CaZnP (C2/m)

The starting structure is a calculated one from the Open Quantum Materials Database.

VASP relaxed the cell in HSE06, with PBE PAW potentials (P, Ca_sv, Zn), a 450 eV cutoff, Gaussian smearing of 0.02 eV, 25% exact exchange screened at 0.2 1/Å, and energies, forces and stresses corrected to twice the k-points along each axis by r2SCAN's change. A copy was also relaxed with r2SCAN (VASP), the machine-learned potential PET-OMat-S and SCAN (GPAW).

Computing times, on virtual CPUs of a shared Intel Xeon server
Method | k-points | One run
HSE06 (VASP) | 3×3×2 | not given
r2SCAN (VASP) | 7×7×4 | not given
SCAN (GPAW) | 7×7×4 | 4.6 min on 6 CPUs
HSE12 (VASP) | 4×4×2 | not given
PET-OMat-S | n/a | under 1 s on 1 CPU
One run is the wall time to compute the 6-atom cell from scratch, at fixed geometry with those k-points, plus any analysis of its bands, orbitals and charges, which differs between methods. Semilocal runs correct the energies, forces and stresses of HSE06 (VASP) for a coarse k-mesh, and a single run's time leaves them out.

The formation energy's elemental references include orthorhombic P. Optical values are for the mean permittivity over polarisations, from direct transitions, broadened by 0.1 eV or more, and lack excitons, local fields and phonons. They have a k-mesh of their own (12×12×6), which can leave them a few per cent off. For HSE06 they come from its own bands, often on a coarser mesh. The onset of absorption is not the band gap. In tests on known crystals, it was typically 23% too low in PBEsol and 8% too low in r2SCAN, but 9% too high with the hybrid HSE06. In tests on transparent crystals, the index at 589 nm was typically 11% too high in PBEsol and 6% too high in r2SCAN, and 3 or 4% off with the hybrid HSE06. In tests on known crystals, the index and extinction at 193 nm were typically 0.1 off, and at times 0.6. A method whose gap is too narrow can find absorption in a crystal that is really transparent at that wavelength. The HSE06 k-mesh is coarse, which can put its gap about 0.1 eV off.

Monoclinic, C2/m (No. 12), with a = 9.831 Å, b = 4.076 Å, c = 6.536 Å, β = 100.9°
P 4i (0.176, 0, 0.749)
Ca 4i (0.120, 0, 0.296)
Zn 4i (0.382, 0, 0.066)

At 0 K, PBEsol in the program VASP finds no imaginary vibration at the zone centre.

Band gap (eV): HSE06 gives 1.24, r2SCAN gives 0.94, SCAN gives 0.87
Formation energy (eV/atom): HSE06 gives −0.826, r2SCAN gives −0.894, PET-OMat-S gives −0.766, SCAN gives −0.882
Volume per atom (Å³): HSE06 gives 21.43, r2SCAN gives 21.15, PET-OMat-S gives 21.53, SCAN gives 20.92
Onset of strong absorption (10 per μm), in eV: HSE06 gives 2.42, r2SCAN gives 2.04
Reflectance at 589 nm (%): HSE06 gives 33.0, r2SCAN gives 39.3
Refractive index at 589 nm: HSE06 gives 3.70, r2SCAN gives 4.27
Extinction coefficient at 193 nm: HSE06 gives 2.10, r2SCAN gives 1.88
Bulk modulus (GPa): PET-OMat-S gives 56
Harmonic-mean electron mass (m_e): SCAN gives 0.459
Harmonic-mean hole mass (m_e): SCAN gives 0.91
Shear modulus (GPa): PET-OMat-S gives 28